Relaxed structures: Ba2La2MnO6

In Ba2La2MnO6, every Mn atom was replaced by Cu or Cd. Each began in the structure of Ba2La2MnO6, and the atoms and the lattice relaxed within its symmetry.

Ba2La2CdO6 (I4/mmm), held on the lattice of Ba2La2MnO6, relaxed in PBEsol (VASP):
{"group": "I4/mmm", "cell": {"a": 3.779, "c": 25.305}, "sites": [["Ba", "4e", 0, 0, 0.0797], ["Cd", "2b", 0, 0, 0.5], ["La", "4e", 0, 0, 0.3025], ["O", "4c", 0, 0.5, 0], ["O", "4e", 0, 0, 0.2047], ["O", "4e", 0, 0, 0.3875]]}
